Relaxed structures: SnTeS4

One point defect at a time was put into a sheet of SnTeS4: Te-on-S antisite (next to 1 Sn and 2 Te); Sn vacancy; Te vacancy. The perfect cell has 36 atoms. Its lattice was held, and the atoms relaxed.

A sheet of SnTeS4, relaxed in r2SCAN:
36
Lattice="11.207 6.5044 0 -11.207 6.5044 0 0 0 16.1042" pbc="T T F"
S -7.471 4.419 6.535
S -3.736 4.419 6.535
S 0 4.419 6.535
S 3.736 4.419 6.535
S 7.471 4.419 6.535
S 0 10.923 6.535
S -9.339 7.517 6.574
S -5.604 7.517 6.574
S -1.868 7.517 6.574
S 1.868 7.517 6.574
S 5.604 7.517 6.574
S 9.339 7.517 6.574
Sn 0 0 8.052
Te -5.604 3.252 8.052
Te -1.868 3.252 8.052
Te 1.868 3.252 8.052
Te 5.604 3.252 8.052
Sn -7.471 6.504 8.052
Sn -3.736 6.504 8.052
Sn 0 6.504 8.052
Sn 3.736 6.504 8.052
Sn 7.471 6.504 8.052
Te -1.868 9.757 8.052
Te 1.868 9.757 8.052
S -9.339 5.492 9.53
S -5.604 5.492 9.53
S -1.868 5.492 9.53
S 1.868 5.492 9.53
S 5.604 5.492 9.53
S 9.339 5.492 9.53
S 0 2.086 9.569
S -7.471 8.59 9.569
S -3.736 8.59 9.569
S 0 8.59 9.569
S 3.736 8.59 9.569
S 7.471 8.59 9.569

A sheet of SnTeS4, relaxed in PBEsol:
36
Lattice="11.1261 6.4295 0 -11.1261 6.4295 0 0 0 16.1042" pbc="T T F"
S -7.417 4.356 6.526
S -3.709 4.356 6.526
S 0 4.356 6.526
S 3.709 4.356 6.526
S 7.417 4.356 6.526
S 0 10.786 6.526
S -9.272 7.432 6.563
S -5.563 7.432 6.563
S -1.854 7.432 6.563
S 1.854 7.432 6.563
S 5.563 7.432 6.563
S 9.272 7.432 6.563
Sn 0 0 8.052
Te -5.563 3.215 8.052
Te -1.854 3.215 8.052
Te 1.854 3.215 8.052
Te 5.563 3.215 8.052
Sn -7.417 6.43 8.052
Sn -3.709 6.43 8.052
Sn 0 6.43 8.052
Sn 3.709 6.43 8.052
Sn 7.417 6.43 8.052
Te -1.854 9.644 8.052
Te 1.854 9.644 8.052
S -9.272 5.427 9.541
S -5.563 5.427 9.541
S -1.854 5.427 9.541
S 1.854 5.427 9.541
S 5.563 5.427 9.541
S 9.272 5.427 9.541
S 0 2.073 9.578
S -7.417 8.503 9.578
S -3.709 8.503 9.578
S 0 8.503 9.578
S 3.709 8.503 9.578
S 7.417 8.503 9.578

A sheet of SnTeS4, relaxed in r2SCAN+SOC:
36
Lattice="11.2068 6.5066 0 -11.2068 6.5066 0 0 0 16.1042" pbc="T T F"
S -7.471 4.422 6.534
S -3.736 4.422 6.534
S 0 4.422 6.534
S 3.736 4.422 6.534
S 7.471 4.422 6.534
S 0 10.929 6.534
S -9.339 7.518 6.574
S -5.603 7.518 6.574
S -1.868 7.518 6.574
S 1.868 7.518 6.574
S 5.603 7.518 6.574
S 9.339 7.518 6.574
Sn 0 0 8.052
Te -5.603 3.253 8.052
Te -1.868 3.253 8.052
Te 1.868 3.253 8.052
Te 5.603 3.253 8.052
Sn -7.471 6.507 8.052
Sn -3.736 6.507 8.052
Sn 0 6.507 8.052
Sn 3.736 6.507 8.052
Sn 7.471 6.507 8.052
Te -1.868 9.76 8.052
Te 1.868 9.76 8.052
S -9.339 5.495 9.53
S -5.603 5.495 9.53
S -1.868 5.495 9.53
S 1.868 5.495 9.53
S 5.603 5.495 9.53
S 9.339 5.495 9.53
S 0 2.084 9.57
S -7.471 8.591 9.57
S -3.736 8.591 9.57
S 0 8.591 9.57
S 3.736 8.591 9.57
S 7.471 8.591 9.57

A neutral Te-on-S antisite (next to 1 Sn and 2 Te) in a sheet of SnTeS4, 36-atom cell, relaxed in r2SCAN:
36
Lattice="11.207 6.5044 0 -11.207 6.5044 0 0 0 16.1042" pbc="T T F"
Te 0 4.402 6.072
S -3.736 4.408 6.522
S 3.736 4.408 6.522
S -7.527 4.419 6.558
S 7.527 4.419 6.558
S -9.316 7.511 6.589
S -5.6 7.468 6.593
S 5.6 7.468 6.593
S 9.316 7.511 6.589
S -1.894 7.612 6.586
S 1.894 7.612 6.586
S 0 10.937 6.587
Te -1.893 3.228 7.984
Te 1.893 3.228 7.984
Sn 0 0.017 8.11
Sn -7.458 6.477 8.084
Sn -3.731 6.487 8.057
Sn 3.731 6.487 8.057
Sn 7.458 6.477 8.084
Sn 0 6.58 8.058
Te -5.599 9.716 8.093
Te 5.599 9.716 8.093
Te -1.879 9.78 8.088
Te 1.879 9.78 8.088
S 0 2.122 9.536
S -1.854 5.504 9.49
S 1.854 5.504 9.49
S -5.586 5.441 9.552
S 5.586 5.441 9.552
S -9.333 5.545 9.583
S 9.333 5.545 9.583
S -7.4 8.585 9.58
S -3.764 8.577 9.592
S 0 8.584 9.609
S 3.764 8.577 9.592
S 7.4 8.585 9.58

A neutral Te-on-S antisite (next to 1 Sn and 2 Te) in a sheet of SnTeS4, 36-atom cell, relaxed in PBEsol:
36
Lattice="11.1261 6.4295 0 -11.1261 6.4295 0 0 0 16.1042" pbc="T T F"
Te 0 4.325 6.065
S -3.731 4.344 6.526
S 3.731 4.344 6.526
S -7.427 4.358 6.555
S 7.427 4.358 6.555
S -9.247 7.412 6.576
S -5.56 7.417 6.588
S 5.56 7.417 6.588
S 9.247 7.412 6.576
S -1.883 7.502 6.564
S 1.883 7.502 6.564
S 0 10.795 6.554
Te -1.881 3.185 8.012
Te 1.881 3.185 8.012
Sn 0 6.474 8.025
Sn 0 -0.001 8.083
Sn -7.406 6.418 8.092
Sn -3.703 6.426 8.061
Sn 3.703 6.426 8.061
Sn 7.406 6.418 8.092
Te -5.555 9.631 8.086
Te 5.555 9.631 8.086
Te -1.863 9.659 8.084
Te 1.863 9.659 8.084
S 0 2.097 9.547
S -1.838 5.424 9.503
S 1.838 5.424 9.503
S -5.545 5.413 9.568
S 5.545 5.413 9.568
S -9.273 5.456 9.583
S 9.273 5.456 9.583
S -7.384 8.501 9.603
S -3.701 8.493 9.605
S 0 8.489 9.591
S 3.701 8.493 9.605
S 7.384 8.501 9.603

A neutral Te-on-S antisite (next to 1 Sn and 2 Te) in a sheet of SnTeS4, 36-atom cell, relaxed in r2SCAN+SOC:
36
Lattice="11.2068 6.5066 0 -11.2068 6.5066 0 0 0 16.1042" pbc="T T F"
Te 0 4.413 6.073
S -3.727 4.412 6.516
S 3.727 4.412 6.516
S -7.541 4.42 6.554
S 7.541 4.42 6.554
S -9.319 7.515 6.589
S -5.601 7.458 6.588
S 5.601 7.458 6.588
S 9.319 7.515 6.589
S -1.891 7.62 6.591
S 1.891 7.62 6.591
S 0 10.941 6.597
Te -1.891 3.234 7.982
Te 1.891 3.234 7.982
Sn 0 0.025 8.119
Sn -7.459 6.476 8.078
Sn -3.732 6.486 8.053
Sn 3.732 6.486 8.053
Sn 7.459 6.476 8.078
Sn 0 6.591 8.071
Te -5.598 9.712 8.091
Te 5.598 9.712 8.091
Te -1.879 9.787 8.091
Te 1.879 9.787 8.091
S 0 2.127 9.543
S -5.588 5.433 9.547
S 5.588 5.433 9.547
S -1.857 5.51 9.493
S 1.857 5.51 9.493
S -9.331 5.556 9.586
S 9.331 5.556 9.586
S -7.392 8.585 9.576
S -3.777 8.574 9.591
S 0 8.588 9.621
S 3.777 8.574 9.591
S 7.392 8.585 9.576

A neutral Sn vacancy in a sheet of SnTeS4, 36-atom cell, relaxed in r2SCAN:
35
Lattice="11.207 6.5044 0 -11.207 6.5044 0 0 0 16.1042" pbc="T T F"
S 0.307 4.304 6.42
S -1.862 7.278 6.441
S -4.086 4.417 6.541
S 7.194 4.428 6.525
S 9.125 7.488 6.492
S 2.058 1.199 6.581
S 3.699 4.397 6.641
S 0.263 10.809 6.621
S -5.584 7.649 6.684
S 1.828 7.616 6.687
S 5.512 7.636 6.659
S 3.676 10.805 6.666
Te -1.795 2.924 7.911
Sn -0.092 6.376 7.924
Te 1.87 3.175 7.992
Te -1.76 9.962 8.047
Te -5.59 3.356 8.083
Sn -3.646 6.517 8.058
Sn 3.704 6.529 8.124
Sn 7.436 6.5 8.075
Te -5.511 9.756 8.113
Sn -7.559 6.564 8.181
Te 1.828 9.828 8.17
S 0.052 2.236 9.394
S 1.815 5.344 9.452
S 9.2 5.345 9.496
S -1.823 5.519 9.499
S -5.58 5.643 9.54
S -3.649 8.641 9.522
S -0.043 8.781 9.509
S -3.47 2.116 9.553
S 5.568 5.683 9.612
S 2.036 11.758 9.624
S 3.443 2.135 9.668
S 3.385 8.539 9.654

A neutral Sn vacancy in a sheet of SnTeS4, 36-atom cell, relaxed in PBEsol:
35
Lattice="11.1261 6.4295 0 -11.1261 6.4295 0 0 0 16.1042" pbc="T T F"
S 0.068 4.236 6.541
S -7.426 4.345 6.538
S 7.364 4.317 6.538
S 2.002 1.203 6.562
S -3.759 4.348 6.567
S 3.613 4.349 6.567
S -5.564 7.427 6.618
S -1.856 7.374 6.559
S 1.805 7.398 6.591
S 5.538 7.431 6.593
S 9.135 7.542 6.564
S -0.019 10.677 6.6
Te -1.807 3.05 8.031
Te 1.813 3.134 8.03
Sn -0.037 6.447 8.046
Sn 3.668 6.45 8.048
Te -5.572 3.231 8.065
Sn -7.49 6.44 8.074
Sn -3.672 6.425 8.062
Sn 7.453 6.428 8.061
Te -5.55 9.63 8.072
Te -1.79 9.802 8.091
Te 1.792 9.785 8.092
S 0.068 2.23 9.521
S -5.558 5.416 9.524
S 1.83 5.364 9.501
S 5.533 5.418 9.51
S -1.83 5.486 9.549
S 3.607 2.147 9.596
S -9.147 5.306 9.562
S 9.118 5.307 9.564
S -3.835 8.505 9.57
S 3.696 8.489 9.571
S 7.467 8.522 9.596
S 0.007 8.615 9.587

A neutral Sn vacancy in a sheet of SnTeS4, 36-atom cell, relaxed in r2SCAN+SOC:
35
Lattice="11.2068 6.5066 0 -11.2068 6.5066 0 0 0 16.1042" pbc="T T F"
S 0.311 4.303 6.416
S -1.863 7.276 6.438
S -4.09 4.421 6.543
S 7.183 4.43 6.524
S 9.121 7.486 6.489
S 2.061 1.198 6.582
S 3.703 4.398 6.643
S 0.268 10.815 6.621
S 1.828 7.617 6.687
S 5.509 7.642 6.661
S -5.582 7.655 6.686
S 3.678 10.81 6.669
Te -1.794 2.92 7.909
Sn -0.091 6.372 7.917
Te 1.871 3.175 7.993
Te -1.758 9.965 8.047
Te -5.59 3.361 8.084
Sn -3.643 6.521 8.059
Sn 3.702 6.532 8.126
Sn 7.432 6.502 8.073
Te -5.509 9.76 8.113
Sn -7.558 6.568 8.185
Te 1.827 9.833 8.173
S 0.05 2.233 9.391
S -3.464 2.115 9.55
S 1.814 5.345 9.452
S 9.198 5.347 9.494
S -1.82 5.519 9.495
S -5.577 5.651 9.542
S -3.641 8.644 9.522
S -0.047 8.788 9.508
S 5.567 5.691 9.614
S 2.038 11.762 9.627
S 3.439 2.132 9.671
S 3.38 8.539 9.657

A neutral Te vacancy in a sheet of SnTeS4, 36-atom cell, relaxed in r2SCAN:
35
Lattice="11.207 6.5044 0 -11.207 6.5044 0 0 0 16.1042" pbc="T T F"
S -3.874 4.443 6.532
S 7.609 4.443 6.532
S -9.339 7.139 6.454
S 1.868 7.55 6.543
S -7.35 4.307 6.615
S -0.099 4.424 6.559
S 3.835 4.424 6.559
S -5.648 7.523 6.588
S 9.384 7.523 6.588
S -1.876 7.611 6.606
S 5.612 7.611 6.606
S -0.122 10.812 6.615
Sn 0.063 0.07 8.047
Sn -7.534 6.574 8.047
Te -5.525 3.252 8.052
Te -1.629 3.252 8.052
Te 5.364 3.252 8.052
Sn 0.063 6.435 8.057
Sn 3.673 6.435 8.057
Sn -3.736 6.504 8.052
Sn 7.471 6.504 8.052
Te -1.947 9.757 8.052
Te 1.868 9.757 8.052
S -0.099 2.08 9.545
S -5.595 5.398 9.498
S -1.823 5.486 9.516
S 5.559 5.486 9.516
S -7.373 8.585 9.545
S -0.122 8.702 9.49
S 3.857 8.702 9.49
S -1.876 11.903 9.498
S -9.339 5.459 9.561
S 1.868 5.87 9.65
S -3.598 8.566 9.573
S 7.333 8.566 9.573

A neutral Te vacancy in a sheet of SnTeS4, 36-atom cell, relaxed in PBEsol:
35
Lattice="11.1261 6.4295 0 -11.1261 6.4295 0 0 0 16.1042" pbc="T T F"
S -3.788 4.382 6.532
S 7.497 4.382 6.532
S -9.272 7.031 6.457
S 1.854 7.476 6.516
S -7.32 4.29 6.603
S -0.084 4.346 6.553
S 3.793 4.346 6.553
S -5.595 7.447 6.578
S 9.304 7.447 6.578
S -1.861 7.494 6.591
S 5.57 7.494 6.591
S -0.098 10.719 6.603
Sn 0.055 6.359 8.028
Sn 3.654 6.359 8.028
Sn 0.055 0.07 8.076
Te -5.503 3.215 8.052
Te -1.664 3.215 8.052
Te 5.372 3.215 8.052
Sn -3.709 6.43 8.052
Sn 7.417 6.43 8.052
Sn -7.473 6.5 8.076
Te -1.914 9.644 8.052
Te 1.854 9.644 8.052
S -5.556 5.365 9.513
S -1.823 5.412 9.526
S 5.531 5.412 9.526
S 9.265 5.365 9.513
S -0.098 8.569 9.501
S 3.806 8.569 9.501
S -0.084 2.084 9.551
S -9.272 5.383 9.588
S 1.854 5.829 9.647
S -7.333 8.513 9.551
S -3.629 8.477 9.572
S 7.338 8.477 9.572

A neutral Te vacancy in a sheet of SnTeS4, 36-atom cell, relaxed in r2SCAN+SOC:
35
Lattice="11.2068 6.5066 0 -11.2068 6.5066 0 0 0 16.1042" pbc="T T F"
S -3.873 4.446 6.532
S 7.609 4.446 6.532
S -9.339 7.14 6.454
S 1.868 7.551 6.543
S -7.348 4.31 6.614
S -0.096 4.427 6.561
S 3.831 4.427 6.561
S -5.649 7.524 6.588
S 9.385 7.524 6.588
S -1.877 7.613 6.606
S 5.613 7.613 6.606
S -0.123 10.817 6.614
Sn 0.063 0.069 8.046
Sn -7.534 6.575 8.046
Te -5.523 3.253 8.052
Te -1.625 3.253 8.052
Te 5.36 3.253 8.052
Sn 0.063 6.438 8.058
Sn 3.673 6.438 8.058
Sn -3.736 6.507 8.052
Sn 7.471 6.507 8.052
Te -1.948 9.76 8.052
Te 1.868 9.76 8.052
S -0.096 2.079 9.544
S -5.594 5.401 9.499
S -1.822 5.489 9.516
S 5.558 5.489 9.516
S -7.376 8.586 9.544
S -0.123 8.703 9.49
S 3.858 8.703 9.49
S -1.877 11.907 9.499
S -9.339 5.463 9.561
S -3.598 8.567 9.573
S 7.334 8.567 9.573
S 1.868 5.874 9.651
